Relaxed structures: Ta7Fe6

Biaxial strain was applied to Ta7Fe6 in the (0001) plane. Positive strain is tensile. The atoms and the rest of the lattice relaxed, so that the only stress is the imposed one.

Ta7Fe6 (R-3m), -0.8% biaxial strain in the (0001) plane, spin-polarized, relaxed in PBEsol (VASP):
{"group": "R-3m", "cell": {"a": 4.852, "c": 26.808}, "sites": [["Fe", "18h", 0.0077, 0.5039, 0.4111], ["Ta", "3a", 0, 0, 0], ["Ta", "6c", 0, 0, 0.167], ["Ta", "6c", 0, 0, 0.348], ["Ta", "6c", 0, 0, 0.4508]]}

Ta7Fe6 (R-3m), +0.8% biaxial strain in the (0001) plane, spin-polarized, relaxed in PBEsol (VASP):
{"group": "R-3m", "cell": {"a": 4.93, "c": 26.373}, "sites": [["Fe", "18h", 0.0084, 0.5042, 0.4113], ["Ta", "3a", 0, 0, 0], ["Ta", "6c", 0, 0, 0.167], ["Ta", "6c", 0, 0, 0.3474], ["Ta", "6c", 0, 0, 0.4504]]}

Ta7Fe6 (R-3m), +1.6% biaxial strain in the (0001) plane, spin-polarized, relaxed in PBEsol (VASP):
{"group": "R-3m", "cell": {"a": 4.969, "c": 26.13}, "sites": [["Fe", "18h", 0.0086, 0.5043, 0.4113], ["Ta", "3a", 0, 0, 0], ["Ta", "6c", 0, 0, 0.1669], ["Ta", "6c", 0, 0, 0.3469], ["Ta", "6c", 0, 0, 0.4501]]}

Ta7Fe6 (R-3m), +1.6% biaxial strain in the (0001) plane, other dimensions held, spin-polarized, relaxed in PBEsol (VASP):
{"group": "R-3m", "cell": {"a": 4.969, "c": 26.596}, "sites": [["Fe", "18h", 0.0086, 0.5043, 0.4113], ["Ta", "3a", 0, 0, 0], ["Ta", "6c", 0, 0, 0.167], ["Ta", "6c", 0, 0, 0.3472], ["Ta", "6c", 0, 0, 0.4505]]}
